Relaxed structures: Co

In pure Co, every Co atom was replaced by Ni or Cu. Each began in the structure of Co, and the atoms and the lattice relaxed within its symmetry.

Co (Fd-3m), spin-polarized, relaxed in LDA (VASP):
{"group": "Fd-3m", "origin": 2, "cell": {"a": 6.314}, "sites": [["Co", "8a", 0.125, 0.125, 0.125], ["Co", "16d", 0, 0, 0.5]]}

Ni (Fd-3m), spin-polarized, unstable to distortion according to a learned potential, relaxed in LDA (VASP) (doubtful):
{"group": "Fd-3m", "origin": 2, "cell": {"a": 6.325}, "sites": [["Ni", "8a", 0.125, 0.125, 0.125], ["Ni", "16d", 0, 0, 0.5]]}

Cu (Fd-3m), unstable to distortion according to a learned potential, relaxed in LDA (VASP) (doubtful):
{"group": "Fd-3m", "origin": 2, "cell": {"a": 6.532}, "sites": [["Cu", "8a", 0.125, 0.125, 0.125], ["Cu", "16d", 0, 0, 0.5]]}
